Computed properties of LiAgF2 (P3m1)

The starting structure is that of LiF (P6_3mc), with 1/2 of the Li replaced by Ag in one ordered arrangement.

Method
Quantum ESPRESSO relaxed the cell in PBE, with GBRV 1.5 ultrasoft PBE pseudopotentials, cutoffs of 50 Ry for the orbitals and 400 Ry for the density, and Gaussian smearing of 0.02 eV. That geometry also served for G0W0@PBE (VASP) and mBJ (VASP). A copy was also relaxed with the machine-learned potential PET-MAD-S 1.6.

Computing times, on virtual CPUs of a shared server
Method | k-points | One run
PBE (Quantum ESPRESSO) | 10×10×4 | 55 s on 1 CPU
mBJ (VASP) | 10×10×4 | not given
HSE06+D3(BJ) (VASP) | 5×5×3 | not given
G0W0@PBE (VASP) | 5×5×2 | not given
PET-MAD-S 1.6 | n/a | under 1 s on 1 CPU
One run is the wall time to compute the 4-atom cell from scratch, at fixed geometry with those k-points, plus any analysis of its bands, orbitals and charges, which differs between methods.

The G0W0@PBE gap is rough, as its k-mesh is coarse.

Properties
Band gap (eV): PBE gives 1.66, G0W0@PBE gives 3.62, mBJ gives 3.45
Formation energy (eV/atom): PBE gives −1.915, PET-MAD-S 1.6 gives −2.108
Volume per atom (Å³): PBE gives 13.50, PET-MAD-S 1.6 gives 12.68
Mean static permittivity: PBE gives 9.2
Bulk modulus (GPa): PBE gives 44
Harmonic-mean electron mass (m_e): PBE gives 0.787, mBJ gives 1.166
Mean electronic permittivity: PBE gives 3.06
Shear modulus (GPa): PBE gives 14
Debye temperature from elasticity (K): PBE gives 242

In PBE the gap is indirect; the valence edge is mainly Ag d and F p.

Stability
At 0 K, PBE finds no imaginary vibration at the zone centre, though PET-MAD-S 1.6 finds it unstable against strain. In PBE another structure, of space group P63/mmc, lies 18 meV/atom lower.

Structure
The crystal is trigonal (P3m1). Its primitive cell in fractional coordinates:
a, b, c = 3.155, 3.155, 6.267 Å; α, β, γ = 90°, 90°, 120°
Li 0.3333 0.6667 0.3669
F 0.3333 0.6667 0.0772
F 0.6667 0.3333 0.4736
Ag 0.6667 0.3333 0.8323

Li has 4 F at 1.82 to 1.94 Å; Ag has 4 F at 2.25 to 2.38 Å.